Relaxed structures: CsLa2CuSe4

One point defect at a time was put into CsLa2CuSe4: Cs vacancy; La vacancy; La interstitial. The perfect cell has 32 atoms. Its lattice was held, and the atoms relaxed.

A neutral Cs vacancy in CsLa2CuSe4 (Cmcm), 32-atom cell, relaxed in r2SCAN:
31
Lattice="2.1675 7.5846 0 -8.67 0 0 4.335 0 14.8465" pbc="T T T"
La -4.327 5.536 0.895
La -0.01 5.548 0.879
Se -6.503 3.693 1.671
Se -2.168 3.68 1.677
Cs 0.002 1.592 3.712
Cu -2.176 5.092 3.712
Cu 2.182 5.104 3.712
Se -4.32 6.345 3.712
Se -0.01 6.325 3.712
Se -2.168 3.68 5.747
Se 2.167 3.693 5.752
La -4.327 5.536 6.529
La -0.01 5.548 6.544
Se 0.001 0.001 7.432
Se -2.17 7.526 7.565
La -2.177 2.034 8.264
La 2.177 2.036 8.258
Se -4.335 3.909 9.088
Se 0 3.898 9.089
Se -2.168 1.284 11.136
Se 2.167 1.284 11.133
Cu -4.336 2.51 11.133
Cu -0.001 2.51 11.137
Cs -2.168 6.003 11.14
Cs 2.167 6.003 11.13
Se 0 3.909 13.181
Se 4.335 3.898 13.181
La -2.158 2.036 14.011
La 2.157 2.034 14.005
Se 2.165 7.526 14.704
Se -4.334 0.001 14.837

A neutral Cs vacancy in CsLa2CuSe4 (Cmcm), 32-atom cell, relaxed in PBEsol:
31
Lattice="2.1324 7.4937 0 -8.5296 0 0 4.2648 0 14.5826" pbc="T T T"
La -4.257 5.471 0.876
La -0.008 5.478 0.863
Se -6.395 3.634 1.662
Se -2.135 3.622 1.666
Cs 0.003 1.573 3.646
Cu -2.138 5.053 3.646
Cu 2.142 5.071 3.646
Se -4.249 6.315 3.646
Se -0.01 6.299 3.646
Se -2.135 3.622 5.626
Se 2.135 3.634 5.629
La -4.257 5.471 6.416
La -0.008 5.478 6.428
Se 2.133 7.491 7.305
Se -2.136 7.433 7.436
La -2.142 2.009 8.114
La 2.141 2.011 8.108
Se -4.265 3.875 8.942
Se -0.001 3.864 8.942
Se -2.133 1.23 10.939
Se 2.132 1.23 10.935
Cu -4.266 2.461 10.935
Cu -0.001 2.461 10.939
Cs -2.133 5.93 10.94
Cs 2.132 5.93 10.933
Se 0 3.875 12.932
Se 4.264 3.864 12.932
La -2.124 2.011 13.766
La 2.123 2.009 13.76
Se 2.129 7.433 14.438
Se -2.132 7.491 14.569

A neutral La vacancy in CsLa2CuSe4 (Cmcm), 32-atom cell, spin-polarized, relaxed in r2SCAN:
31
Lattice="2.1675 7.5846 0 -8.67 0 0 4.335 0 14.8465" pbc="T T T"
La 0.025 5.656 0.762
Se -6.566 3.676 1.692
Se -2.096 3.727 1.715
Cs 0.032 1.498 3.64
Cs -4.346 1.568 3.563
Cu 2.205 4.991 3.646
Se -4.327 6.095 3.625
Cu -2.182 5.022 3.667
Se 0.012 6.271 3.728
Se -2.155 3.659 5.765
Se 2.165 3.658 5.761
La -4.333 5.548 6.53
La 0.005 5.546 6.554
Se -4.336 0.005 7.409
Se 0.005 0.008 7.408
La -2.18 2.049 8.296
La 2.179 2.048 8.292
Se -4.334 3.945 9.085
Se -0.002 3.908 9.083
Se -2.18 1.321 11.142
Se 2.169 1.343 11.131
Cu -4.333 2.549 11.139
Cu -0.015 2.497 11.152
Cs -2.156 6.029 11.26
Cs 2.138 5.999 11.296
Se -0.102 3.824 13.139
Se 4.397 3.923 13.162
La -2.161 1.918 14.141
La 2.139 2.127 14.061
Se 0.117 0.102 14.827
Se 4.206 0.131 14.83

A neutral La vacancy in CsLa2CuSe4 (Cmcm), 32-atom cell, spin-polarized, relaxed in PBEsol (doubtful):
31
Lattice="2.1324 7.4937 0 -8.5296 0 0 4.2648 0 14.5826" pbc="T T T"
La 0.024 5.581 0.753
Se -6.434 3.65 1.654
Se -2.086 3.696 1.677
Cs -4.275 1.555 3.504
Se -4.254 6.078 3.52
Cs 0.033 1.498 3.554
Cu -2.126 4.996 3.629
Cu 2.154 4.972 3.607
Se 0.015 6.238 3.656
Se -2.113 3.587 5.643
Se 2.122 3.587 5.639
La -4.263 5.477 6.385
La 0.003 5.473 6.452
Se -4.268 0 7.274
Se 2.138 7.493 7.28
La -2.14 2.016 8.16
La 2.138 2.015 8.152
Se -4.265 3.903 8.93
Se -0.003 3.883 8.959
Se 2.126 1.263 10.945
Cu -4.268 2.477 10.931
Se -2.144 1.239 10.953
Cu -0.018 2.481 10.988
Cs -2.126 5.95 11.044
Cs 2.107 5.924 11.084
Se -0.103 3.832 12.947
Se 4.336 3.871 12.905
La 2.104 2.095 13.797
La -2.124 1.889 13.875
Se 0.113 0.091 14.565
Se 4.141 0.124 14.573

A neutral La interstitial in CsLa2CuSe4 (Cmcm), 32-atom cell, spin-polarized, relaxed in r2SCAN:
33
Lattice="2.1675 7.5846 0 -8.67 0 0 4.335 0 14.8465" pbc="T T T"
La 0.048 5.305 0.697
La -4.265 5.241 0.804
Se -6.557 3.322 1.731
Se -2.01 3.328 1.743
La 0.04 0.995 1.95
Se 0.173 6.468 3.529
Se -4.558 6.561 3.482
Cu -1.525 4.779 3.595
Cu 2.191 5.049 3.57
Cs -4.307 1.539 3.764
Cs 0.015 1.576 4.989
Se 2.28 3.809 5.728
Se -2.2 3.862 5.699
La 0.052 5.633 6.54
La -4.319 5.703 6.492
Se -4.272 0.108 7.249
Se 2.2 7.461 7.763
La -2.151 2.061 8.319
La 2.264 2.067 8.312
Se 0.058 3.92 9.018
Se -4.281 3.98 9.032
Se -2.119 1.133 11.011
Se 2.238 1.11 11.007
Cu -4.284 2.427 10.998
Cu 0.067 2.417 11.017
Cs -2.087 5.862 11.039
Cs 2.203 5.888 11.178
Se 0.08 3.681 13.13
Se 4.39 3.729 13.061
La -2.117 1.781 13.87
La 2.257 1.759 13.863
Se -2.052 7.024 14.323
Se 2.204 7.316 14.776

A neutral La interstitial in CsLa2CuSe4 (Cmcm), 32-atom cell, spin-polarized, relaxed in PBEsol (doubtful):
33
Lattice="2.1324 7.4937 0 -8.5296 0 0 4.2648 0 14.5826" pbc="T T T"
La 0.048 5.222 0.678
La -4.165 5.189 0.797
Se -1.959 3.235 1.714
Se -6.442 3.258 1.715
La 0.07 0.939 1.964
Se -4.454 6.52 3.438
Cu -1.577 4.788 3.499
Cu 2.165 5.019 3.489
Se 0.175 6.428 3.453
Cs -4.223 1.529 3.709
Cs 0.004 1.539 4.949
Se -2.174 3.813 5.582
Se 2.25 3.762 5.6
La -4.248 5.642 6.41
La 0.05 5.567 6.42
Se -4.201 0.112 7.113
Se 2.157 7.354 7.675
La -2.115 2.038 8.149
La 2.22 2.041 8.133
Se -4.218 3.938 8.889
Se 0.058 3.886 8.876
Se -2.085 1.076 10.809
Se 2.195 1.056 10.799
Cu -4.217 2.364 10.791
Cu 0.061 2.366 10.814
Cs -2.06 5.791 10.848
Cs 2.172 5.813 10.982
Se 4.323 3.68 12.807
Se 0.067 3.674 12.866
La -2.057 1.758 13.621
La 2.181 1.754 13.594
Se -2.04 6.982 14.077
Se 2.183 7.241 14.515
